Relaxed structures: Ni3In2Te2

In Ni3In2Te2, every Ni atom was replaced by Cu, Zn or Pt. Each began in the structure of Ni3In2Te2, and the atoms and the lattice relaxed within its symmetry.

Ni3In2Te2 (R-3m), relaxed in PBEsol:
{"group": "R-3m", "cell": {"a": 5.406, "c": 15.343}, "sites": [["In", "3a", 0, 0, 0], ["In", "3b", 0, 0, 0.5], ["Ni", "9d", 0, 0.5, 0.5], ["Te", "6c", 0, 0, 0.289]]}

Cu3In2Te2 (R-3m), unstable to distortion according to a learned potential, relaxed in PBEsol:
{"group": "R-3m", "cell": {"a": 5.76, "c": 15.262}, "sites": [["Cu", "9d", 0, 0.5, 0.5], ["In", "3a", 0, 0, 0], ["In", "3b", 0, 0, 0.5], ["Te", "6c", 0, 0, 0.2887]]}

Zn3In2Te2 (R-3m), unstable to distortion according to a learned potential, relaxed in PBEsol:
{"group": "R-3m", "cell": {"a": 5.599, "c": 16.823}, "sites": [["In", "3a", 0, 0, 0], ["In", "3b", 0, 0, 0.5], ["Te", "6c", 0, 0, 0.3126], ["Zn", "9d", 0, 0.5, 0.5]]}

Pt3In2Te2 (R-3m), unstable to distortion according to a learned potential, relaxed in PBEsol:
{"group": "R-3m", "cell": {"a": 5.671, "c": 15.715}, "sites": [["In", "3a", 0, 0, 0], ["In", "3b", 0, 0, 0.5], ["Pt", "9d", 0, 0.5, 0.5], ["Te", "6c", 0, 0, 0.2992]]}

Zn3In2Te2 (R-3m), held on the lattice of Ni3In2Te2, relaxed in r2SCAN:
{"group": "R-3m", "cell": {"a": 5.47, "c": 15.566}, "sites": [["In", "3a", 0, 0, 0], ["In", "3b", 0, 0, 0.5], ["Te", "6c", 0, 0, 0.313], ["Zn", "9d", 0, 0.5, 0.5]]}

Zn3In2Te2 (R-3m), held on the lattice of Ni3In2Te2, relaxed in PBEsol:
{"group": "R-3m", "cell": {"a": 5.406, "c": 15.343}, "sites": [["In", "3a", 0, 0, 0], ["In", "3b", 0, 0, 0.5], ["Te", "6c", 0, 0, 0.3139], ["Zn", "9d", 0, 0.5, 0.5]]}
